Computed properties of Sc2Rh4Au2B (I4/mmm)

This crystal was built from Sc2Rh4Cu2B (I4/mmm) by replacing Cu by Au.

Method
Our DFT code relaxed the cell in r2SCAN, with our DFT code's soft PAW datasets, plane waves to 500 eV, Gaussian smearing of 0.1 eV. That geometry also served for the hybrid HSE06 (our DFT code). A copy was also relaxed with PBEsol (our DFT code) and the machine-learned potential MACE-MPA-0.

Computing times, on virtual CPUs of a shared AMD EPYC server
Method | k-points | One run
r2SCAN (our DFT code) | 7×7×7 | 68 s on 1 CPU
r2SCAN (VASP) | 7×7×7 | not given
PBEsol (our DFT code) | 7×7×7 | 55 s on 1 CPU
MS0 (VASP) | 7×7×7 | not given
r2SCAN+SOC (our DFT code) | 7×7×7 | 58 s on 2 CPUs
HSE06 (our DFT code) | 7×7×7 | 44 s on 8 CPUs
MACE-MPA-0 | n/a | 1.4 s on 1 CPU
One run is the wall time to compute the 9-atom cell from scratch, at fixed geometry with those k-points, plus any analysis of its bands, orbitals and charges, which differs between methods.

HSE06 tends to make a metal's bands too wide and its moments too large, so a GGA is often nearer to measurement. The density of states is a broadened average over interpolated bands, and can be 20% or more from the value at the Fermi level itself.

Properties
Formation energy (eV/atom): r2SCAN gives −0.759, PBEsol gives −0.727, MACE-MPA-0 gives −0.692
Volume per atom (Å³): r2SCAN gives 14.87, PBEsol gives 14.58, MACE-MPA-0 gives 15.14
Bulk modulus (GPa): PBEsol gives 198, MACE-MPA-0 gives 170
Density of states at E_F (states/eV per atom): r2SCAN gives 0.42, HSE06 gives 0.25, PBEsol gives 0.47
Shear modulus (GPa): PBEsol gives 75, MACE-MPA-0 gives 52
Debye temperature from elasticity (K): PBEsol gives 349, MACE-MPA-0 gives 295
Highest phonon at Γ (cm⁻¹): PBEsol gives 617, MACE-MPA-0 gives 502

It has no band gap in r2SCAN, and the states at the Fermi level are mainly Rh d. It has none in HSE06 either.

Stability
At 0 K, PBEsol finds no imaginary vibration at the zone centre.

Structure
data_Sc2Rh4Au2B
_symmetry_space_group_name_H-M 'I4/mmm'
_symmetry_Int_Tables_number 139
_cell_length_a 5.783
_cell_length_b 5.783
_cell_length_c 8.002
_cell_angle_alpha 90
_cell_angle_beta 90
_cell_angle_gamma 90
loop_
_atom_site_label
_atom_site_fract_x
_atom_site_fract_y
_atom_site_fract_z
B1 0 0 0
Sc1 0 0.5 0.25
Au1 0 0 0.2673
Rh1 0.2515 0.2515 0